Relaxed structures: AgCuHgSnS4

In AgCuHgSnS4, every Sn atom was replaced by Si or Ge. Each began in the structure of AgCuHgSnS4, and the atoms and the lattice relaxed within its symmetry.

AgCuHgSnS4 (I-4), relaxed in PBEsol (our DFT code):
{"group": "I-4", "cell": {"a": 5.679, "c": 11.059}, "sites": [["Ag", "2a", 0, 0, 0], ["Cu", "2b", 0, 0, 0.5], ["Hg", "2d", 0, 0.5, 0.75], ["S", "8g", 0.2237, 0.2414, 0.3847], ["Sn", "2c", 0, 0.5, 0.25]]}

AgCuHgSnS4 (I-4), relaxed in AM05 (VASP):
{"group": "I-4", "cell": {"a": 5.694, "c": 11.11}, "sites": [["Ag", "2a", 0, 0, 0], ["Cu", "2b", 0, 0, 0.5], ["Hg", "2d", 0, 0.5, 0.75], ["S", "8g", 0.2229, 0.2425, 0.3842], ["Sn", "2c", 0, 0.5, 0.25]]}

AgCuHgSnS4 (I-4), relaxed in HSE06 (our DFT code):
{"group": "I-4", "cell": {"a": 5.727, "c": 11.295}, "sites": [["Ag", "2a", 0, 0, 0], ["Cu", "2b", 0, 0, 0.5], ["Hg", "2d", 0, 0.5, 0.75], ["S", "8g", 0.2213, 0.245, 0.3791], ["Sn", "2c", 0, 0.5, 0.25]]}

AgCuHgSnS4 (I-4), relaxed in B3PW91 (VASP):
{"group": "I-4", "cell": {"a": 5.736, "c": 11.283}, "sites": [["Ag", "2a", 0, 0, 0], ["Cu", "2b", 0, 0, 0.5], ["Hg", "2d", 0, 0.5, 0.75], ["S", "8g", 0.2206, 0.2452, 0.3797], ["Sn", "2c", 0, 0.5, 0.25]]}

AgCuHgSiS4 (I-4), relaxed in B3PW91 (VASP):
{"group": "I-4", "cell": {"a": 5.569, "c": 10.878}, "sites": [["Ag", "2a", 0, 0, 0], ["Cu", "2b", 0, 0, 0.5], ["Hg", "2d", 0, 0.5, 0.75], ["S", "8g", 0.1985, 0.2681, 0.37], ["Si", "2c", 0, 0.5, 0.25]]}

AgCuHgGeS4 (I-4), relaxed in r2SCAN (our DFT code):
{"group": "I-4", "cell": {"a": 5.633, "c": 10.803}, "sites": [["Ag", "2a", 0, 0, 0], ["Cu", "2b", 0, 0, 0.5], ["Ge", "2c", 0, 0.5, 0.25], ["Hg", "2d", 0, 0.5, 0.75], ["S", "8g", 0.2051, 0.2579, 0.3763]]}

AgCuHgGeS4 (I-4), relaxed in AM05 (VASP):
{"group": "I-4", "cell": {"a": 5.591, "c": 10.776}, "sites": [["Ag", "2a", 0, 0, 0], ["Cu", "2b", 0, 0, 0.5], ["Ge", "2c", 0, 0.5, 0.25], ["Hg", "2d", 0, 0.5, 0.75], ["S", "8g", 0.2083, 0.2577, 0.378]]}

AgCuHgGeS4 (I-4), relaxed in B3PW91 (VASP):
{"group": "I-4", "cell": {"a": 5.629, "c": 11.009}, "sites": [["Ag", "2a", 0, 0, 0], ["Cu", "2b", 0, 0, 0.5], ["Ge", "2c", 0, 0.5, 0.25], ["Hg", "2d", 0, 0.5, 0.75], ["S", "8g", 0.2065, 0.2601, 0.3739]]}

AgCuHgGeS4 (I-4), held on the lattice of AgCuHgSnS4, relaxed in r2SCAN (our DFT code):
{"group": "I-4", "cell": {"a": 5.737, "c": 11.145}, "sites": [["Ag", "2a", 0, 0, 0], ["Cu", "2b", 0, 0, 0.5], ["Ge", "2c", 0, 0.5, 0.25], ["Hg", "2d", 0, 0.5, 0.75], ["S", "8g", 0.2033, 0.2588, 0.3748]]}

AgCuHgGeS4 (I-4), held on the lattice of AgCuHgSnS4, relaxed in PBEsol (our DFT code):
{"group": "I-4", "cell": {"a": 5.679, "c": 11.059}, "sites": [["Ag", "2a", 0, 0, 0], ["Cu", "2b", 0, 0, 0.5], ["Ge", "2c", 0, 0.5, 0.25], ["Hg", "2d", 0, 0.5, 0.75], ["S", "8g", 0.2077, 0.2571, 0.3774]]}

AgCuHgGeS4 (I-4), held on the lattice of AgCuHgSnS4, relaxed in HSE06 (our DFT code):
{"group": "I-4", "cell": {"a": 5.727, "c": 11.295}, "sites": [["Ag", "2a", 0, 0, 0], ["Cu", "2b", 0, 0, 0.5], ["Ge", "2c", 0, 0.5, 0.25], ["Hg", "2d", 0, 0.5, 0.75], ["S", "8g", 0.2059, 0.261, 0.3714]]}

AgCuHgGeS4 (I-4), held on the lattice of AgCuHgSnS4, relaxed in B3PW91 (VASP):
{"group": "I-4", "cell": {"a": 5.738, "c": 11.291}, "sites": [["Ag", "2a", 0, 0, 0], ["Cu", "2b", 0, 0, 0.5], ["Ge", "2c", 0, 0.5, 0.25], ["Hg", "2d", 0, 0.5, 0.75], ["S", "8g", 0.2053, 0.2613, 0.3721]]}
